Computed properties of CdHg2SSe2 (Cmc21)

The starting structure is a calculated one from the Alexandria database (agm004751304).

How was it computed?
We optimised the atoms and lattice with plane-wave HSE06 in our DFT code, keeping the symmetry. We then ran r2SCAN+SOC (our DFT code) on the result. For comparison we relaxed it with r2SCAN (our DFT code).

Computing times, on virtual CPUs of a shared AMD EPYC server
Method | k-points | One run
HSE06 (our DFT code) | 4×4×4 | 79 s on 6 CPUs
HSE06 (VASP) | 2×2×2 | not given
r2SCAN (our DFT code) | 4×4×4 | 77 s on 2 CPUs
r2SCAN+SOC (our DFT code) | 4×4×4 | 2 min on 4 CPUs
HISS (our DFT code) | 2×2×2 | 1.7 min on 1 CPU
One run is the wall time to compute the 12-atom cell from scratch, at fixed geometry with those k-points, plus any analysis of its bands, orbitals and charges, which differs between methods. Semilocal runs correct the energies, forces and stresses of HSE06 (VASP) and HISS (our DFT code) for a coarse k-mesh, and a single run's time leaves them out.

The formation energy's elemental references include the S8 molecule.

What does the calculation predict?
Property | Method and value
Band gap (eV) | HSE06 gives 0.59, r2SCAN gives 0.11, r2SCAN+SOC gives 0.05
Formation energy (eV/atom) | HSE06 gives −0.452, r2SCAN gives −0.422
Volume per atom (Å³) | HSE06 gives 28.10, r2SCAN gives 28.11

In HSE06 the gap is direct; the valence edge is mainly Se p and S p; the conduction edge is mainly Hg s and Se s. The hybrid HISS in our DFT code disagrees on the band gap, giving 0.97 eV.

What is known of its stability?
At 0 K, PBEsol in our DFT code finds no imaginary vibration at the zone centre.

Where are the atoms?
data_CdHg2SSe2
_symmetry_space_group_name_H-M 'Cmc21'
_symmetry_Int_Tables_number 36
_cell_length_a 12.899
_cell_length_b 7.444
_cell_length_c 7.024
_cell_angle_alpha 90
_cell_angle_beta 90
_cell_angle_gamma 90
loop_
_atom_site_label
_atom_site_fract_x
_atom_site_fract_y
_atom_site_fract_z
S1 0 0.6615 0.3813
Se1 0.1642 0.1685 0.3816
Cd1 0 0.6566 0.0174
Hg1 0.3378 0.3278 0.4999

Cd has 2 S at 2.55 to 2.56 and 2 Se at 2.66 Å; Hg has 1 S at 2.57 and 3 Se at 2.67 to 2.68 Å.